Crystal record: Mg3InGaO6 (R3m)

The starting structure is that of Zn3InGaO6 (R3m), with Zn replaced by Mg.

How was it computed?
PBEsol: plane-wave DFT (VASP), gave the structure
MACE-MPA-0: machine-learned potential, relaxed for itself
r2SCAN: meta-GGA DFT (VASP), at the PBEsol geometry

Computing times, on virtual CPUs of a shared server
Method | k-points | One run
PBEsol (VASP) | 9×9×9 | 2.8 min on 4 CPUs
r2SCAN (VASP) | 9×9×9 | 10 min on 4 CPUs
MACE-MPA-0 | n/a | under 1 s on 1 CPU
One run is the wall time to compute the 11-atom cell from scratch, at fixed geometry with those k-points, plus any analysis of its bands, orbitals and charges, which differs between methods.

Where are the atoms?
The crystal is trigonal (R3m). Its primitive cell in extended XYZ format, in Å:
11
Lattice="0 2.8814 -1.6636 0 0 -3.3271 -13.5456 -0.9605 1.6636" pbc="T T T"
O -3.564 0 0
O -9.901 1.921 -3.327
O -6.028 1.921 -3.327
O -7.952 0 0
O -12.396 0 0
O -1.013 1.921 -3.327
Mg -2.984 1.921 -3.327
Mg -10.441 0 0
Mg -5.533 0 0
Ga -7.973 1.921 -3.327
In -13.49 1.921 -3.327

In has 6 O at 2.20 to 2.21 Å; Ga has 5 O at 1.92 to 1.94 Å.

What is known of its stability?
At 0 K, MACE-MPA-0 finds no imaginary vibration in a supercell of 44 atoms.

What does the calculation predict?
Property | PBEsol | MACE-MPA-0 | r2SCAN
Band gap (eV) | 2.14 | n/a | 2.76
Formation energy (eV/atom) | −2.333 | −2.377 | n/a
Volume per atom (Å³) | 11.81 | 12.20 | n/a
Bulk modulus (GPa) | n/a | 130 | n/a
Harmonic-mean electron mass (m_e) | 0.288 | n/a | 0.320

In PBEsol the gap is indirect; the valence edge is mainly O p; the conduction edge is mainly O s, Ga s and In s.